Relaxed structures: MoRh

The crystal structure of MoRh was changed from Pmma to CuPt type or P4/mmm. The composition was held, and the atoms and the lattice relaxed within each structure's symmetry.

MoRh (Pmma), relaxed in optPBE-vdW (VASP):
{"group": "Pmma", "cell": {"a": 4.442, "b": 2.76, "c": 4.848}, "sites": [["Mo", "2e", 0.25, 0, 0.8298], ["Rh", "2f", 0.25, 0.5, 0.3263]]}

MoRh (Pmma), relaxed in LAK (VASP):
{"group": "Pmma", "cell": {"a": 4.466, "b": 2.773, "c": 4.887}, "sites": [["Mo", "2e", 0.25, 0, 0.8311], ["Rh", "2f", 0.25, 0.5, 0.3254]]}

MoRh (R-3m), relaxed in r2SCAN (VASP):
{"group": "R-3m", "cell": {"a": 2.739, "c": 13.526}, "sites": [["Mo", "3a", 0, 0, 0], ["Rh", "3b", 0, 0, 0.5]]}

MoRh (R-3m), relaxed in optPBE-vdW (VASP):
{"group": "R-3m", "cell": {"a": 2.761, "c": 13.616}, "sites": [["Mo", "3a", 0, 0, 0], ["Rh", "3b", 0, 0, 0.5]]}

MoRh (R-3m), relaxed in LDA (Quantum ESPRESSO):
{"group": "R-3m", "cell": {"a": 2.704, "c": 13.353}, "sites": [["Mo", "3a", 0, 0, 0], ["Rh", "3b", 0, 0, 0.5]]}

MoRh (P4/mmm), relaxed in optPBE-vdW (VASP):
{"group": "P4/mmm", "cell": {"a": 2.751, "c": 3.928}, "sites": [["Mo", "1a", 0, 0, 0], ["Rh", "1d", 0.5, 0.5, 0.5]]}

MoRh (P4/mmm), relaxed in LAK (VASP):
{"group": "P4/mmm", "cell": {"a": 2.766, "c": 3.953}, "sites": [["Mo", "1a", 0, 0, 0], ["Rh", "1d", 0.5, 0.5, 0.5]]}
